Monoclinic Cd4HgSe5 from first principles

Cd4HgSe5 was modelled from Cd4HgTe5 (Cm; itself made from CdTe by substitution) by replacing Te by Se.

We optimised the atoms and lattice with plane-wave PBEsol in VASP, keeping the symmetry. We then ran the hybrid HSE06@PBE (GPAW) on the result. For comparison we relaxed it with the machine-learned potential MACE-MPA-0+D3(BJ).

Computing times, on virtual CPUs of a shared server
Method | k-points | One run
PBEsol (VASP) | 6×6×6 | not given
SCAN (VASP) | 6×6×6 | not given
HSE06@PBE (GPAW) | 3×3×3 | 7.8 min on 4 CPUs
MACE-MPA-0+D3(BJ) | n/a | under 1 s on 1 CPU
One run is the wall time to compute the 10-atom cell from scratch, at fixed geometry with those k-points, plus any analysis of its bands, orbitals and charges, which differs between methods.

Spin-orbit coupling is left out of the properties listed below, though the crystal holds Hg.

The crystal is monoclinic (Cm). Its primitive cell in JSON:
{"lattice_angstrom": [[0.0, -4.3195, 0.0], [-7.1525, 2.1598, 0.0032], [-1.9465, 2.1598, -9.1883]], "species": ["Cd", "Cd", "Cd", "Cd", "Se", "Se", "Se", "Se", "Se", "Hg"], "fractional": [[0.9998, 0.9999, 0.9997], [0.6008, 0.801, 0.4006], [0.1996, 0.5999, 0.7993], [0.4003, 0.1995, 0.6011], [0.0001, 0.25, 0.7502], [0.5985, 0.0475, 0.1494], [0.2003, 0.8507, 0.5498], [0.7995, 0.651, 0.9479], [0.4014, 0.4506, 0.3521], [0.7998, 0.3998, 0.1997]]}

Property | PBEsol | HSE06@PBE | MACE-MPA-0+D3(BJ)
Band gap (eV) | 0.14 | 1.02 | n/a
Formation energy (eV/atom) | −0.485 | n/a | −0.501
Volume per atom (Å³) | 28.39 | n/a | 29.10
Bulk modulus (GPa) | n/a | n/a | 44

The PBEsol gap is so narrow that the bands may be crossed or inverted.

At 0 K, MACE-MPA-0+D3(BJ) finds no imaginary vibration in a supercell of 80 atoms.